Relaxed structures: MnFe2Si

In MnFe2Si, one Mn atom in 8 was replaced by Zn, Mo or Re. All runs used one cell of 32 atoms, in which the atoms and the lattice relaxed.

Zn substituting for Mn in MnFe2Si (Fm-3m), 1 in 8, spin-polarized, relaxed in PBEsol:
{"group": "Fm-3m", "cell": {"a": 11.043}, "sites": [["Fe", "32f", 0.1256, 0.1256, 0.3744], ["Fe", "32f", 0.1269, 0.1269, 0.1269], ["Mn", "4b", 0, 0, 0.5], ["Mn", "24d", 0, 0.25, 0.25], ["Si", "8c", 0.25, 0.25, 0.25], ["Si", "24e", 0, 0, 0.2516], ["Zn", "4a", 0, 0, 0]]}

Zn substituting for Mn in MnFe2Si (Fm-3m), 1 in 8, spin-polarized, relaxed in r2SCAN (doubtful):
{"group": "Fm-3m", "cell": {"a": 11.116}, "sites": [["Fe", "32f", 0.1268, 0.1268, 0.3732], ["Fe", "32f", 0.1269, 0.1269, 0.1269], ["Mn", "4b", 0, 0, 0.5], ["Mn", "24d", 0, 0.25, 0.25], ["Si", "8c", 0.25, 0.25, 0.25], ["Si", "24e", 0, 0, 0.2532], ["Zn", "4a", 0, 0, 0]]}

Mo substituting for Mn in MnFe2Si (Fm-3m), 1 in 8, spin-polarized, relaxed in PBEsol:
{"group": "Fm-3m", "cell": {"a": 11.091}, "sites": [["Fe", "32f", 0.1254, 0.1254, 0.3746], ["Fe", "32f", 0.126, 0.126, 0.126], ["Mn", "4b", 0, 0, 0.5], ["Mn", "24d", 0, 0.25, 0.25], ["Mo", "4a", 0, 0, 0], ["Si", "8c", 0.25, 0.25, 0.25], ["Si", "24e", 0, 0, 0.2534]]}

Re substituting for Mn in MnFe2Si (Fm-3m), 1 in 8, spin-polarized, relaxed in PBEsol:
{"group": "Fm-3m", "cell": {"a": 11.09}, "sites": [["Fe", "32f", 0.1252, 0.1252, 0.3748], ["Fe", "32f", 0.1254, 0.1254, 0.1254], ["Mn", "4b", 0, 0, 0.5], ["Mn", "24d", 0, 0.25, 0.25], ["Re", "4a", 0, 0, 0], ["Si", "8c", 0.25, 0.25, 0.25], ["Si", "24e", 0, 0, 0.2538]]}

Re substituting for Mn in MnFe2Si (Fm-3m), 1 in 8, spin-polarized, relaxed in r2SCAN:
{"group": "Fm-3m", "cell": {"a": 11.155}, "sites": [["Fe", "32f", 0.1232, 0.1232, 0.3768], ["Fe", "32f", 0.1258, 0.1258, 0.1258], ["Mn", "4b", 0, 0, 0.5], ["Mn", "24d", 0, 0.25, 0.25], ["Re", "4a", 0, 0, 0], ["Si", "8c", 0.25, 0.25, 0.25], ["Si", "24e", 0, 0, 0.2515]]}
